Crystal record: Lu2PdNiGe2 (Pmmn)

The starting structure is that of HoPdGe (Pmmn), with the Pd on one of its sites replaced by Ni, and Ho replaced by Lu.

Method
VASP relaxed the atoms and the lattice in PBE, with PBE PAW potentials (Ni_pv, Ge_d, Pd, Lu_3), a 520 eV cutoff, Gaussian smearing of 0.1 eV and 6×2×4 k-points along the computed cell's own vectors. The spins are collinear and spin–orbit coupling is left out, so no moment has an orbital part. An atom's moment is the part within a sphere round it, so the atoms' moments needn't add up to the cell's.

Computing times, on virtual CPUs of a shared server
Method | k-points | Work | Runs | Total CPU time
PBE (VASP) | 6×2×4 | 1 cell of 24 atoms, relaxed | 4 | 8 h
A total includes any relaxation, mostly from another method's geometry, and further runs for band edges, spin states, other properties or references, whose cells and meshes can differ.

The PBE formation energy is against the pure elements, each relaxed by the same method, and has no fitted corrections. In a test on known compounds, such values lay typically 0.05 eV per atom from measured enthalpies, and over 0.18 in one case of ten. It doesn't show whether the crystal is stable against other compounds.

Structure
The crystal is orthorhombic (Pmmn). Its 24-atom cell in fractional coordinates:
a, b, c = 4.275, 13.592, 7.388 Å; α, β, γ = 90°, 90°, 90°
Ni 0 0.3449 0.5789
Ni 0 0.6551 0.5789
Ni 0.5 0.1551 0.4211
Ni 0.5 0.8449 0.4211
Ge 0 0.8503 0.581
Ge 0 0.1497 0.581
Ge 0.5 0.6497 0.419
Ge 0.5 0.3503 0.419
Ge 0 0.3986 0.8967
Ge 0 0.6014 0.8967
Ge 0.5 0.1014 0.1033
Ge 0.5 0.8986 0.1033
Pd 0 0.8917 0.9197
Pd 0 0.1083 0.9197
Pd 0.5 0.6083 0.0803
Pd 0.5 0.3917 0.0803
Lu 0 0.7506 0.2182
Lu 0 0.2494 0.2182
Lu 0.5 0.7494 0.7818
Lu 0.5 0.2506 0.7818
Lu 0 0.5 0.2975
Lu 0.5 0 0.7025
Lu 0 0 0.2986
Lu 0.5 0.5 0.7014

Spin moments in μB, in the same order of atoms:
PBE: 0.00 0.00 0.00 0.00 0.00 0.00 0.00 0.00 0.00 0.00 0.00 0.00 0.00 0.00 0.00 0.00 0.00 0.00 0.00 0.00 0.00 0.00 0.00 0.00

Results
Net spin moment of the 24-atom cell: PBE gives 0.00 μB
Formation energy: PBE gives −0.883 eV/atom
Volume: PBE gives 17.89 Å³ per atom

In PBE the state given has no atom with a moment of 0.1 μB or more, and no gap or one of under 0.1 eV. Its spins started with sizes of 1.5 μB on Ni. The crystal was first relaxed from a start with parallel spins, and two other patterns of signs were then tried at that geometry. Both ended with much the same moments as the first. An order that wasn't tried may lie lower. The relaxation kept the symmetry of the atoms and their starting spins. Any distortions of under 0.02 Å were then averaged out.